Relaxed structures: ScInAl2N4

Hydrostatic pressure was applied to ScInAl2N4. The atoms and the lattice relaxed at each pressure.

ScInAl2N4 (P-4m2), relaxed in LDA (GPAW):
{"group": "P-4m2", "cell": {"a": 3.253, "c": 9.23}, "sites": [["Al", "2f", 0.5, 0.5, 0.2459], ["In", "1d", 0, 0, 0.5], ["N", "2g", 0, 0.5, 0.1354], ["N", "2g", 0, 0.5, 0.6463], ["Sc", "1a", 0, 0, 0]]}

ScInAl2N4 (P-4m2), relaxed in r2SCAN+rVV10 (VASP):
{"group": "P-4m2", "cell": {"a": 3.277, "c": 9.342}, "sites": [["Al", "2f", 0.5, 0.5, 0.2466], ["In", "1d", 0, 0, 0.5], ["N", "2g", 0, 0.5, 0.1375], ["N", "2g", 0, 0.5, 0.6473], ["Sc", "1a", 0, 0, 0]]}

ScInAl2N4 (P-4m2), at 5 GPa, relaxed in r2SCAN (VASP):
{"group": "P-4m2", "cell": {"a": 3.251, "c": 9.275}, "sites": [["Al", "2f", 0.5, 0.5, 0.2465], ["In", "1d", 0, 0, 0.5], ["N", "2g", 0, 0.5, 0.1378], ["N", "2g", 0, 0.5, 0.6474], ["Sc", "1a", 0, 0, 0]]}

ScInAl2N4 (P-4m2), at 5 GPa, relaxed in PBEsol (VASP):
{"group": "P-4m2", "cell": {"a": 3.251, "c": 9.23}, "sites": [["Al", "2f", 0.5, 0.5, 0.246], ["In", "1d", 0, 0, 0.5], ["N", "2g", 0, 0.5, 0.1365], ["N", "2g", 0, 0.5, 0.6472], ["Sc", "1a", 0, 0, 0]]}

ScInAl2N4 (P-4m2), at 5 GPa, relaxed in r2SCAN+rVV10 (VASP):
{"group": "P-4m2", "cell": {"a": 3.247, "c": 9.258}, "sites": [["Al", "2f", 0.5, 0.5, 0.2465], ["In", "1d", 0, 0, 0.5], ["N", "2g", 0, 0.5, 0.1378], ["N", "2g", 0, 0.5, 0.6475], ["Sc", "1a", 0, 0, 0]]}

ScInAl2N4 (P-4m2), at 10 GPa, relaxed in r2SCAN (VASP):
{"group": "P-4m2", "cell": {"a": 3.225, "c": 9.198}, "sites": [["Al", "2f", 0.5, 0.5, 0.2464], ["In", "1d", 0, 0, 0.5], ["N", "2g", 0, 0.5, 0.138], ["N", "2g", 0, 0.5, 0.6477], ["Sc", "1a", 0, 0, 0]]}

ScInAl2N4 (P-4m2), at 10 GPa, relaxed in PBEsol (VASP):
{"group": "P-4m2", "cell": {"a": 3.224, "c": 9.148}, "sites": [["Al", "2f", 0.5, 0.5, 0.2459], ["In", "1d", 0, 0, 0.5], ["N", "2g", 0, 0.5, 0.1367], ["N", "2g", 0, 0.5, 0.6474], ["Sc", "1a", 0, 0, 0]]}

ScInAl2N4 (P-4m2), at 10 GPa, relaxed in r2SCAN+rVV10 (VASP):
{"group": "P-4m2", "cell": {"a": 3.221, "c": 9.183}, "sites": [["Al", "2f", 0.5, 0.5, 0.2464], ["In", "1d", 0, 0, 0.5], ["N", "2g", 0, 0.5, 0.138], ["N", "2g", 0, 0.5, 0.6477], ["Sc", "1a", 0, 0, 0]]}

ScInAl2N4 (P-4m2), at 15 GPa, relaxed in r2SCAN (VASP):
{"group": "P-4m2", "cell": {"a": 3.201, "c": 9.127}, "sites": [["Al", "2f", 0.5, 0.5, 0.2463], ["In", "1d", 0, 0, 0.5], ["N", "2g", 0, 0.5, 0.1381], ["N", "2g", 0, 0.5, 0.6479], ["Sc", "1a", 0, 0, 0]]}

ScInAl2N4 (P-4m2), at 15 GPa, relaxed in PBEsol (VASP):
{"group": "P-4m2", "cell": {"a": 3.201, "c": 9.071}, "sites": [["Al", "2f", 0.5, 0.5, 0.2458], ["In", "1d", 0, 0, 0.5], ["N", "2g", 0, 0.5, 0.1369], ["N", "2g", 0, 0.5, 0.6477], ["Sc", "1a", 0, 0, 0]]}

ScInAl2N4 (P-4m2), at 15 GPa, relaxed in LDA (GPAW):
{"group": "P-4m2", "cell": {"a": 3.179, "c": 8.99}, "sites": [["Al", "2f", 0.5, 0.5, 0.2455], ["In", "1d", 0, 0, 0.5], ["N", "2g", 0, 0.5, 0.136], ["N", "2g", 0, 0.5, 0.647], ["Sc", "1a", 0, 0, 0]]}

ScInAl2N4 (P-4m2), at 15 GPa, relaxed in r2SCAN+rVV10 (VASP):
{"group": "P-4m2", "cell": {"a": 3.198, "c": 9.114}, "sites": [["Al", "2f", 0.5, 0.5, 0.2463], ["In", "1d", 0, 0, 0.5], ["N", "2g", 0, 0.5, 0.1382], ["N", "2g", 0, 0.5, 0.6479], ["Sc", "1a", 0, 0, 0]]}
